Relaxed structures: TaIr

In TaIr, one Ta atom in 12 (site 2 of 2) was replaced by Sc, Mn or Mo. All runs used one cell of 24 atoms, in which the atoms and the lattice relaxed.

Sc substituting for Ta (site 2 of 2) in TaIr (Pmma), 1 in 12, relaxed in r2SCAN:
24
Lattice="0.0689 2.8857 4.8147 0.0689 -2.8857 4.8147 13.7647 0 0.1965" pbc="T T T"
Ta 3.466 0 0.416
Ta 8.086 0 1.669
Ta 12.568 0 1.651
Ir 3.471 -1.449 2.745
Ir 3.471 1.449 2.745
Sc 1.198 0 3.34
Ta 5.789 0 3.323
Ir 12.685 -1.457 4.067
Ir 8.067 -1.441 4.068
Ir 8.067 1.441 4.068
Ir 12.685 1.457 4.067
Ta 10.352 0 4.654
Ta 3.583 0 5.183
Ir 1.215 -1.449 5.738
Ir 1.215 1.449 5.738
Ir 5.834 -1.444 5.759
Ir 5.834 1.444 5.759
Ta 8.139 0 6.498
Ta 12.686 0 6.46
Ir 10.435 -1.44 7.11
Ir 10.435 1.44 7.11
Ta 1.327 0 8.124
Ta 5.809 0 8.158
Ta 10.411 0 9.462

Sc substituting for Ta (site 2 of 2) in TaIr (Pmma), 1 in 12, relaxed in PBEsol:
24
Lattice="0.059 2.8675 4.7958 0.059 -2.8675 4.7958 13.7014 0 0.1686" pbc="T T T"
Ta 3.445 0 0.372
Ta 12.513 0 1.631
Ta 8.043 0 1.655
Ir 3.453 -1.438 2.709
Ir 3.453 1.438 2.709
Sc 1.181 0 3.298
Ta 5.753 0 3.303
Ir 8.025 -1.431 4.043
Ir 12.61 -1.445 4.04
Ir 8.025 1.431 4.043
Ir 12.61 1.445 4.04
Ta 10.307 0 4.65
Ta 3.549 0 5.132
Ir 1.207 -1.439 5.686
Ir 5.797 -1.434 5.727
Ir 1.207 1.439 5.686
Ir 5.797 1.434 5.727
Ta 12.625 0 6.428
Ta 8.088 0 6.466
Ir 10.37 -1.432 7.081
Ir 10.37 1.432 7.081
Ta 1.289 0 8.068
Ta 5.765 0 8.117
Ta 10.352 0 9.43

Sc substituting for Ta (site 2 of 2) in TaIr (Pmma), 1 in 12, relaxed in HSE06:
24
Lattice="0.104 2.888 4.8017 0.104 -2.888 4.8017 13.734 0 0.2968" pbc="T T T"
Ta 3.448 0 0.528
Ta 12.509 0 1.64
Ta 8.095 0 1.672
Ir 3.519 -1.454 2.821
Ir 3.519 1.454 2.821
Ta 5.827 0 3.331
Sc 1.264 0 3.49
Ir 12.75 -1.462 4.033
Ir 12.75 1.462 4.033
Ir 8.067 -1.445 4.08
Ir 8.067 1.445 4.08
Ta 10.324 0 4.66
Ta 3.577 0 5.248
Ir 5.838 -1.442 5.761
Ir 5.838 1.442 5.761
Ir 1.194 -1.453 5.926
Ir 1.194 1.453 5.926
Ta 12.64 0 6.414
Ta 8.181 0 6.486
Ir 10.464 -1.439 7.126
Ir 10.464 1.439 7.126
Ta 5.894 0 8.145
Ta 1.429 0 8.228
Ta 10.449 0 9.465

Mn substituting for Ta (site 2 of 2) in TaIr (Pmma), 1 in 12, spin-polarized, relaxed in r2SCAN:
24
Lattice="0.0429 2.8633 4.805 0.0429 -2.8633 4.805 13.7048 0 0.1221" pbc="T T T"
Ta 3.457 0 0.336
Ta 8.032 0 1.636
Ta 12.607 0 1.69
Ir 3.399 -1.421 2.679
Ir 3.399 1.421 2.679
Mn 1.202 0 3.286
Ta 5.723 0 3.296
Ir 8.012 -1.431 4.037
Ir 12.646 -1.427 4.034
Ir 8.012 1.431 4.037
Ir 12.646 1.427 4.034
Ta 10.297 0 4.625
Ta 3.462 0 5.088
Ir 1.185 -1.432 5.656
Ir 5.758 -1.427 5.715
Ir 1.185 1.432 5.656
Ir 5.758 1.427 5.715
Ta 12.572 0 6.429
Ta 8.074 0 6.46
Ir 10.365 -1.437 7.072
Ir 10.365 1.437 7.072
Ta 1.235 0 8.039
Ta 5.731 0 8.092
Ta 10.366 0 9.424

Mn substituting for Ta (site 2 of 2) in TaIr (Pmma), 1 in 12, spin-polarized, relaxed in PBEsol:
24
Lattice="-0.0129 2.8312 4.7889 -0.0129 -2.8312 4.7889 13.6259 0 -0.0367" pbc="T T T"
Ta 3.426 0 0.194
Ta 7.962 0 1.527
Ta 12.582 0 1.636
Ir 3.35 -1.397 2.557
Ir 3.35 1.397 2.557
Mn 1.174 0 3.23
Ta 5.615 0 3.212
Ir 7.921 -1.415 3.926
Ir 12.538 -1.402 3.938
Ir 7.921 1.415 3.926
Ir 12.538 1.402 3.938
Ta 10.216 0 4.542
Ta 3.281 0 4.94
Ir 1.108 -1.422 5.625
Ir 5.649 -1.407 5.608
Ir 1.108 1.422 5.625
Ir 5.649 1.407 5.608
Ta 7.965 0 6.335
Ta 12.427 0 6.343
Ir 10.218 -1.427 6.97
Ir 10.218 1.427 6.97
Ta 1.13 0 7.988
Ta 5.618 0 7.977
Ta 10.239 0 9.323

Mn substituting for Ta (site 2 of 2) in TaIr (Pmma), 1 in 12, spin-polarized, relaxed in HSE06:
24
Lattice="0.0811 2.8692 4.7961 0.0811 -2.8692 4.7961 13.672 0 0.2309" pbc="T T T"
Ta 3.477 0 0.42
Ta 8.023 0 1.716
Ta 12.579 0 1.755
Ir 3.408 -1.436 2.728
Ir 3.408 1.436 2.728
Mn 1.213 0 3.291
Ta 5.746 0 3.335
Ir 8.022 -1.436 4.101
Ir 12.632 -1.441 4.097
Ir 8.022 1.436 4.101
Ir 12.632 1.441 4.097
Ta 10.266 0 4.67
Ta 3.537 0 5.121
Ir 1.234 -1.433 5.654
Ir 1.234 1.433 5.654
Ir 5.793 -1.43 5.761
Ir 5.793 1.43 5.761
Ta 8.115 0 6.525
Ta 12.59 0 6.455
Ir 10.41 -1.435 7.133
Ir 10.41 1.435 7.133
Ta 1.297 0 8.044
Ta 5.787 0 8.119
Ta 10.384 0 9.48

Mo substituting for Ta (site 2 of 2) in TaIr (Pmma), 1 in 12, relaxed in r2SCAN:
24
Lattice="-0.0331 2.8488 4.8274 -0.0331 -2.8488 4.8274 13.7514 0 -0.0943" pbc="T T T"
Ta 3.43 0 0.206
Ta 8.032 0 1.48
Ta 12.653 0 1.587
Ir 3.417 -1.423 2.575
Ir 3.417 1.423 2.575
Ta 5.648 0 3.225
Mo 1.176 0 3.264
Ir 7.977 -1.423 3.892
Ir 12.598 -1.423 3.939
Ir 7.977 1.423 3.892
Ir 12.598 1.423 3.939
Ta 10.303 0 4.506
Ta 3.306 0 5.017
Ir 5.693 -1.42 5.628
Ir 5.693 1.42 5.628
Ir 1.083 -1.429 5.682
Ir 1.083 1.429 5.682
Ta 8.026 0 6.308
Ta 12.527 0 6.361
Ir 10.272 -1.435 6.962
Ir 10.272 1.435 6.962
Ta 5.655 0 8.031
Ta 1.111 0 8.068
Ta 10.276 0 9.315

Mo substituting for Ta (site 2 of 2) in TaIr (Pmma), 1 in 12, relaxed in PBEsol:
24
Lattice="-0.0209 2.8348 4.8097 -0.0209 -2.8348 4.8097 13.6771 0 -0.0596" pbc="T T T"
Ta 3.424 0 0.188
Ta 7.991 0 1.516
Ta 12.585 0 1.605
Ir 3.398 -1.415 2.557
Ir 3.398 1.415 2.557
Mo 1.172 0 3.246
Ta 5.634 0 3.211
Ir 7.945 -1.417 3.914
Ir 7.945 1.417 3.914
Ir 12.543 -1.416 3.952
Ir 12.543 1.416 3.952
Ta 10.245 0 4.543
Ta 3.316 0 4.985
Ir 5.674 -1.414 5.612
Ir 5.674 1.414 5.612
Ir 1.095 -1.422 5.658
Ir 1.095 1.422 5.658
Ta 7.992 0 6.323
Ta 12.472 0 6.362
Ir 10.237 -1.425 6.985
Ir 10.237 1.425 6.985
Ta 1.124 0 8.038
Ta 5.651 0 7.999
Ta 10.236 0 9.345

Mo substituting for Ta (site 2 of 2) in TaIr (Pmma), 1 in 12, relaxed in HSE06:
24
Lattice="-0.0511 2.8411 4.8223 -0.0511 -2.8411 4.8223 13.7346 0 -0.1457" pbc="T T T"
Ta 3.401 0 0.205
Ta 8.026 0 1.423
Ta 12.641 0 1.552
Ir 3.406 -1.417 2.563
Ir 3.406 1.417 2.563
Ta 5.618 0 3.223
Mo 1.167 0 3.258
Ir 7.947 -1.418 3.836
Ir 7.947 1.418 3.836
Ir 12.566 -1.419 3.891
Ir 12.566 1.419 3.891
Ta 10.297 0 4.45
Ta 3.259 0 5.011
Ir 5.673 -1.417 5.616
Ir 5.673 1.417 5.616
Ir 1.057 -1.426 5.672
Ir 1.057 1.426 5.672
Ta 8.003 0 6.25
Ta 12.496 0 6.321
Ir 10.231 -1.434 6.913
Ir 10.231 1.434 6.913
Ta 1.077 0 8.05
Ta 5.6 0 8.019
Ta 10.24 0 9.242
